Crystal record: NaLi3Al4O8 (C2)

NaLi3Al4O8 was derived from LiAlO2 (P41212) by replacing 25% of the Li by Na in an ordered pattern.

Method
VASP relaxed the cell in PBEsol, with PBE PAW potentials (Li_sv, O, Na_pv, Al), a 520 eV cutoff, Gaussian smearing of 0.02 eV. A copy was also relaxed with PBE (our DFT code).

Computing times, on virtual CPUs of a shared Intel Xeon (Granite Rapids) server
Method | k-points | One run
PBEsol (VASP) | 5×5×4 | not given
PBE (our DFT code) | 5×5×4 | 18 s on 1 CPU
One run is the wall time to compute the 16-atom cell from scratch, at fixed geometry with those k-points, plus any analysis of its bands, orbitals and charges, which differs between methods.

Structure
{"space_group": "C2 (No. 5)", "abc_angstrom": [7.272, 7.508, 6.491], "angles": [90, 90.31, 90], "sites": [["Na", "2a", 0, 0.3034, 0], ["Li", "4c", 0.1869, 0.0029, 0.2541], ["Li", "2b", 0, 0.6845, 0.5], ["O", "4c", 0.1953, 0.5421, 0.0266], ["O", "4c", 0.4746, 0.3141, 0.2263], ["O", "4c", 0.0192, 0.1741, 0.7092], ["O", "4c", 0.1846, 0.4722, 0.4759], ["Al", "4c", 0.3231, 0.4989, 0.2552], ["Al", "2b", 0, 0.3187, 0.5], ["Al", "2a", 0, 0.6849, 0]]}

Properties
Band gap (eV): PBEsol gives 4.28, PBE gives 4.29
Formation energy (eV/atom): PBEsol gives −2.732, PBE gives −2.661
Volume per atom (Å³): PBEsol gives 11.07, PBE gives 11.35
Mean static permittivity: PBEsol gives 6.4
Bulk modulus (GPa): PBEsol gives 91
Harmonic-mean electron mass (m_e): PBEsol gives 0.460, PBE gives 0.464

In PBEsol the gap is direct; the valence edge is mainly O p; the conduction edge is mainly O s and Al s.

Stability
At 0 K, PBEsol finds no imaginary vibration at the zone centre. Its PBEsol energy of mixing from LiAlO2 and NaAlO2 in the P41212 structure is +21 meV/atom.